Relaxed structures: Cu2HgGeS3Se

In Cu2HgGeS3Se, one Hg atom in 4 was replaced by Ga, Cd or In. All runs used one cell of 32 atoms, in which the atoms and the lattice relaxed.

Cu2HgGeS3Se (Cm), relaxed in SG4 (VASP):
{"group": "Cm", "cell": {"a": 7.836, "b": 7.821, "c": 6.541, "beta": 126.31}, "sites": [["Cu", "4b", 0.4965, 0.2657, 0.9984], ["Ge", "2a", 0.0173, 0, 0.5184], ["Hg", "2a", 0.0097, 0.5, 0.5163], ["S", "2a", 0.1062, 0, 0.2472], ["S", "4b", 0.1439, 0.2263, 0.7864], ["Se", "2a", 0.1401, 0.5, 0.2286]]}

Ga substituting for Hg in Cu2HgGeS3Se (Cm), 1 in 4, spin-polarized, relaxed in PBEsol (our DFT code):
32
Lattice="7.789 0 -0.0242 -3.8512 7.781 5.3232 -3.8512 -7.781 5.3232" pbc="T T T"
Ge 5.806 0 2.497
Ga 1.985 0 2.575
S 3.924 0 3.907
Se -0.013 0 4.004
S 0.134 -3.92 4.056
Se 3.753 -3.922 4.107
S 0.134 3.92 4.056
Se 3.753 3.922 4.107
Cu 0.026 -5.764 5.348
Cu 0.072 -2.041 5.284
Cu 3.924 -1.811 5.265
Cu 3.924 1.811 5.265
Cu 0.072 2.041 5.284
Cu 0.026 5.764 5.348
Cu -3.792 -5.993 5.369
Cu -3.792 5.993 5.369
S 2.003 -5.992 6.422
S -1.905 -2.128 6.389
S 1.991 -1.775 6.446
S 1.991 1.775 6.446
S -1.905 2.128 6.389
S 2.003 5.992 6.422
S -1.884 -5.827 6.579
S -1.884 5.827 6.579
Hg -1.896 0 7.805
Ge -1.962 -3.866 7.915
Hg 2.003 -3.888 7.876
Ge 1.949 0 7.868
Ge -1.962 3.866 7.915
Hg 2.003 3.888 7.876
S 0.19 0 9.29
Se -3.981 0 9.39

Ga substituting for Hg in Cu2HgGeS3Se (Cm), 1 in 4, spin-polarized, relaxed in HSE06 (our DFT code):
32
Lattice="7.9044 0 -0.0156 -3.9022 7.8268 5.393 -3.9022 -7.8268 5.393" pbc="T T T"
Ga 2.027 0 2.649
Ge 5.899 0 2.562
S 3.993 0 3.912
S 0.183 -3.931 4.035
Se -0.008 0 4.004
S 0.183 3.931 4.035
Se 3.802 -3.936 4.112
Se 3.802 3.936 4.112
Cu -3.857 -6.029 5.426
Cu 0.03 -5.8 5.408
Cu 0.075 -2.048 5.374
Cu 3.966 -1.825 5.352
Cu 3.966 1.825 5.352
Cu 0.075 2.048 5.374
Cu 0.03 5.8 5.408
Cu -3.857 6.029 5.426
S -1.94 -2.2 6.537
S -1.94 2.2 6.537
S 2.029 -6.054 6.557
S 2.019 -1.768 6.601
S 2.019 1.768 6.601
S 2.029 6.054 6.557
S -1.917 -5.853 6.717
S -1.917 5.853 6.717
Hg -1.901 0 7.912
Ge -1.958 -3.919 8.021
Hg 2.054 -3.929 7.998
Ge 1.993 0 7.983
Ge -1.958 3.919 8.021
Hg 2.054 3.929 7.998
S 0.233 0 9.36
Se -4.051 0 9.452

Cd substituting for Hg in Cu2HgGeS3Se (Cm), 1 in 4, relaxed in r2SCAN (our DFT code):
32
Lattice="7.8899 0 -0.006 -3.8886 7.8732 5.321 -3.8886 -7.8732 5.321" pbc="T T T"
Cd 2.02 0 2.552
Ge 5.892 0 2.565
S 0.199 -3.943 4.001
S 4.131 0 3.979
S 0.199 3.943 4.001
Se 3.78 -3.944 4.073
Se -0.143 0 4.056
Se 3.78 3.944 4.073
Cu -3.877 -6.032 5.335
Cu 0.068 -5.796 5.331
Cu 0.07 -2.086 5.319
Cu -3.885 -1.853 5.322
Cu -3.885 1.853 5.322
Cu 0.07 2.086 5.319
Cu 0.068 5.796 5.331
Cu -3.877 6.032 5.335
S 2.025 -6.103 6.474
S -1.92 -5.716 6.489
S -1.921 -2.169 6.465
S 2.024 -1.772 6.471
S 2.024 1.772 6.471
S -1.921 2.169 6.465
S -1.92 5.716 6.489
S 2.025 6.103 6.474
Ge -1.948 -3.932 7.884
Hg 2.062 -3.937 7.899
Hg -1.883 0 7.884
Ge 1.997 0 7.877
Ge -1.948 3.932 7.884
Hg 2.062 3.937 7.899
S 0.252 0 9.312
Se -4.05 0 9.391

Cd substituting for Hg in Cu2HgGeS3Se (Cm), 1 in 4, relaxed in PBEsol (our DFT code):
32
Lattice="7.8215 0 -0.0096 -3.8573 7.8146 5.296 -3.8573 -7.8146 5.296" pbc="T T T"
Cd 1.997 0 2.537
Ge 5.835 0 2.547
S 0.173 -3.913 4
S 4.073 0 3.976
S 0.173 3.913 4
Se 3.763 -3.913 4.072
Se -0.13 0 4.056
Se 3.763 3.913 4.072
Cu -3.842 -5.982 5.309
Cu 0.066 -5.752 5.304
Cu 0.067 -2.068 5.293
Cu -3.85 -1.839 5.296
Cu -3.85 1.839 5.296
Cu 0.067 2.068 5.293
Cu 0.066 5.752 5.304
Cu -3.842 5.982 5.309
S 2.008 -6.037 6.421
S -1.903 -5.69 6.44
S -1.905 -2.13 6.417
S 2.006 -1.778 6.418
S 2.006 1.778 6.418
S -1.905 2.13 6.417
S -1.903 5.69 6.44
S 2.008 6.037 6.421
Ge -1.938 -3.9 7.848
Hg 2.04 -3.907 7.849
Hg -1.869 0 7.846
Ge 1.973 0 7.837
Ge -1.938 3.9 7.848
Hg 2.04 3.907 7.849
S 0.227 0 9.287
Se -4.004 0 9.368

Cd substituting for Hg in Cu2HgGeS3Se (Cm), 1 in 4, relaxed in SG4 (VASP):
32
Lattice="7.8301 0 -0.0098 -3.8616 7.8142 5.2768 -3.8616 -7.8142 5.2768" pbc="T T T"
Cd 1.989 0 2.522
Ge 5.841 0 2.537
S 4.081 0 3.949
S 0.176 -3.913 3.973
Se -0.141 0 4.047
S 0.176 3.913 3.973
Se 3.754 -3.914 4.064
Se 3.754 3.914 4.064
Cu -3.84 -5.989 5.293
Cu 0.073 -5.745 5.287
Cu 0.075 -2.074 5.274
Cu -3.848 -1.832 5.279
Cu -3.848 1.832 5.279
Cu 0.075 2.074 5.274
Cu 0.073 5.745 5.287
Cu -3.84 5.989 5.293
S 2.016 -6.046 6.4
S -1.9 -5.678 6.416
S -1.902 -2.137 6.395
S 2.013 -1.769 6.396
S 2.013 1.769 6.396
S -1.902 2.137 6.395
S -1.9 5.678 6.416
S 2.016 6.046 6.4
Ge -1.942 -3.899 7.817
Hg 2.027 -3.907 7.821
Hg -1.886 0 7.818
Ge 1.973 0 7.807
Ge -1.942 3.899 7.817
Hg 2.027 3.907 7.821
S 0.229 0 9.241
Se -4.022 0 9.341

Cd substituting for Hg in Cu2HgGeS3Se (Cm), 1 in 4, relaxed in HSE06 (our DFT code):
32
Lattice="7.9177 0 -0.0096 -3.9046 7.8842 5.373 -3.9046 -7.8842 5.373" pbc="T T T"
S 5.936 -1.768 1.197
S 5.936 1.768 1.197
Cd 2.027 0 2.578
Ge 5.915 0 2.59
S 0.202 -3.946 3.998
S 4.154 0 3.981
S 0.202 3.946 3.998
Se 3.789 -3.946 4.079
Se -0.149 0 4.068
Se 3.789 3.946 4.079
Cu -3.898 -6.031 5.38
Cu 0.062 -5.803 5.374
Cu 0.063 -2.082 5.364
Cu -3.901 -1.857 5.371
Cu -3.901 1.857 5.371
Cu 0.063 2.082 5.364
Cu 0.062 5.803 5.374
Cu -3.898 6.031 5.38
S -1.928 -5.714 6.58
S -1.928 -2.171 6.567
S 2.031 -1.771 6.567
S 2.031 1.771 6.567
S -1.928 2.171 6.567
S -1.928 5.714 6.58
Ge -1.956 -3.937 7.96
Hg 2.062 -3.943 7.974
Hg -1.897 0 7.971
Ge 2.004 0 7.954
Ge -1.956 3.937 7.96
Hg 2.062 3.943 7.974
S 0.255 0 9.363
Se -4.072 0 9.455

In substituting for Hg in Cu2HgGeS3Se (Cm), 1 in 4, spin-polarized, relaxed in r2SCAN (our DFT code):
32
Lattice="7.9239 0 -0.0195 -3.9146 7.9357 5.316 -3.9146 -7.9357 5.316" pbc="T T T"
In 2.002 0 2.548
Ge 5.91 0 2.505
S 0.174 -3.976 4.015
S 4.117 0 3.961
S 0.174 3.976 4.015
Se 3.792 -3.974 4.073
Se -0.143 0 4.071
Se 3.792 3.974 4.073
Cu -3.889 -6.084 5.319
Cu 0.065 -5.852 5.306
Cu 0.079 -2.107 5.313
Cu -3.912 -1.865 5.321
Cu -3.912 1.865 5.321
Cu 0.079 2.107 5.313
Cu 0.065 5.852 5.306
Cu -3.889 6.084 5.319
S 2.038 -6.138 6.439
S -1.927 -2.186 6.435
S -1.927 2.186 6.435
S 2.038 6.138 6.439
S -1.922 -5.788 6.488
S 2.033 -1.784 6.463
S 2.033 1.784 6.463
S -1.922 5.788 6.488
Hg -1.939 0 7.825
Hg 2.041 -3.963 7.876
Ge -1.985 -3.938 7.89
Ge 1.986 0 7.87
Ge -1.985 3.938 7.89
Hg 2.041 3.963 7.876
S 0.221 0 9.279
Se -4.078 0 9.389

In substituting for Hg in Cu2HgGeS3Se (Cm), 1 in 4, spin-polarized, relaxed in PBEsol (our DFT code):
32
Lattice="7.8462 0 -0.0217 -3.8777 7.858 5.3081 -3.8777 -7.858 5.3081" pbc="T T T"
In 1.978 0 2.539
Ge 5.848 0 2.495
S 0.144 -3.937 4.028
S 4.058 0 3.976
S 0.144 3.937 4.028
Se 3.773 -3.935 4.083
Se -0.131 0 4.088
Se 3.773 3.935 4.083
Cu -3.847 -6.024 5.313
Cu 0.062 -5.794 5.3
Cu 0.077 -2.085 5.302
Cu -3.875 -1.846 5.311
Cu -3.875 1.846 5.311
Cu 0.077 2.085 5.302
Cu 0.062 5.794 5.3
Cu -3.847 6.024 5.313
S 2.02 -6.053 6.407
S -1.908 -2.134 6.408
S 2.013 -1.789 6.434
S 2.013 1.789 6.434
S -1.908 2.134 6.408
S 2.02 6.053 6.407
S -1.902 -5.743 6.456
S -1.902 5.743 6.456
Hg -1.917 0 7.821
Ge -1.973 -3.892 7.881
Hg 2.019 -3.926 7.854
Ge 1.964 0 7.856
Ge -1.973 3.892 7.881
Hg 2.019 3.926 7.854
S 0.197 0 9.282
Se -4.022 0 9.392

In substituting for Hg in Cu2HgGeS3Se (Cm), 1 in 4, spin-polarized, relaxed in HSE06 (our DFT code):
32
Lattice="7.9755 0 -0.011 -3.9343 7.9475 5.3435 -3.9343 -7.9475 5.3435" pbc="T T T"
Ge 5.956 0 2.526
In 2.035 0 2.605
S 0.196 -3.98 3.988
S 4.182 0 3.964
S 0.196 3.98 3.988
Se 3.825 -3.978 4.068
Se -0.16 0 4.057
Se 3.825 3.978 4.068
Cu -3.922 -6.086 5.339
Cu 0.061 -5.865 5.336
Cu 0.072 -2.108 5.345
Cu 4.034 -1.879 5.336
Cu 4.034 1.879 5.336
Cu 0.072 2.108 5.345
Cu 0.061 5.865 5.336
Cu -3.922 6.086 5.339
S 2.049 -6.153 6.512
S -1.945 -2.202 6.514
S 2.044 -1.781 6.528
S 2.044 1.781 6.528
S -1.945 2.202 6.514
S 2.049 6.153 6.512
S -1.942 -5.786 6.56
S -1.942 5.786 6.56
Ge -1.973 -3.951 7.936
Hg 2.074 -3.965 7.922
Hg -1.915 0 7.898
Ge 2.014 0 7.911
Ge -1.973 3.951 7.936
Hg 2.074 3.965 7.922
S 0.253 0 9.306
Se -4.102 0 9.399
